Relaxed structures: Hf2Nb2Zn

Films of Hf2Nb2Zn were cut with (110) or (101) faces. Each has the bulk's composition, and bare surfaces. Indices refer to the conventional cell of the ordered crystal (I4/mmm). The in-plane lattice was held at the bulk's, and all atoms relaxed.

The (110) surface of Hf2Nb2Zn (I4/mmm), 9.4 Å film, relaxed in r2SCAN (VASP):
20
Lattice="4.7343 0 0 -2.3671 8.3394 0 0 0 20.0444" pbc="T T F"
Zn 2.367 0 6.428
Hf 0 1.656 6.551
Nb 2.367 3.481 6.571
Nb 0 4.858 6.571
Hf 2.367 6.683 6.551
Hf 2.367 1.659 8.8
Nb 0 3.403 8.848
Nb 2.367 4.936 8.848
Hf 0 6.681 8.8
Zn 0 0 8.903
Zn 2.367 0 11.141
Hf 0 1.659 11.245
Nb 2.367 3.403 11.197
Nb 0 4.936 11.197
Hf 2.367 6.681 11.245
Hf 2.367 1.656 13.493
Nb 0 3.481 13.473
Nb 2.367 4.858 13.473
Hf 0 6.683 13.493
Zn 0 0 13.616

The (110) surface of Hf2Nb2Zn (I4/mmm), 9.4 Å film, relaxed in PBEsol (Quantum ESPRESSO):
20
Lattice="4.6973 0 0 -2.3487 8.2577 0 0 0 20.0444" pbc="T T F"
Zn 2.349 0 6.439
Hf 0 1.648 6.564
Nb 2.349 3.444 6.606
Nb 0 4.814 6.606
Hf 2.349 6.61 6.564
Hf 2.349 1.637 8.806
Hf 0 6.621 8.806
Zn 0 0 8.9
Nb 0 3.371 8.858
Nb 2.349 4.887 8.858
Zn 2.349 0 11.144
Hf 0 1.637 11.239
Nb 2.349 3.371 11.187
Nb 0 4.887 11.187
Hf 2.349 6.621 11.239
Nb 0 3.444 13.439
Nb 2.349 4.814 13.439
Hf 2.349 1.648 13.481
Hf 0 6.61 13.481
Zn 0 0 13.605

The (101) surface of Hf2Nb2Zn (I4/mmm), 9.8 Å film, relaxed in r2SCAN (VASP):
15
Lattice="3.3476 0 0 -1.6738 8.5057 0 0 0 22.1195" pbc="T T F"
Hf 1.674 1.318 6.728
Nb 1.674 4.479 7.235
Zn 1.674 7.774 7.697
Nb 0 2.771 8.455
Hf 0 5.946 9.04
Hf 1.674 0.617 9.767
Nb 1.674 3.912 10.348
Zn 1.674 7.182 11.06
Nb 0 1.946 11.772
Hf 0 5.241 12.353
Hf 0 8.418 13.08
Nb 1.674 3.087 13.665
Zn 1.674 6.59 14.422
Nb 0 1.38 14.884
Hf 0 4.54 15.392

The (101) surface of Hf2Nb2Zn (I4/mmm), 9.8 Å film, relaxed in PBEsol (Quantum ESPRESSO):
15
Lattice="3.3215 0 0 -1.6608 8.4231 0 0 0 22.1195" pbc="T T F"
Hf 1.661 1.351 6.745
Nb 1.661 4.46 7.267
Zn 1.661 7.654 7.636
Nb 0 2.761 8.49
Hf 0 5.903 9.064
Hf 1.661 0.611 9.733
Nb 1.661 3.882 10.376
Zn 1.661 7.112 11.06
Nb 0 1.919 11.743
Hf 0 5.19 12.386
Hf 0 8.321 13.055
Nb 1.661 3.04 13.629
Zn 1.661 6.57 14.484
Nb 0 1.342 14.853
Hf 0 4.451 15.375
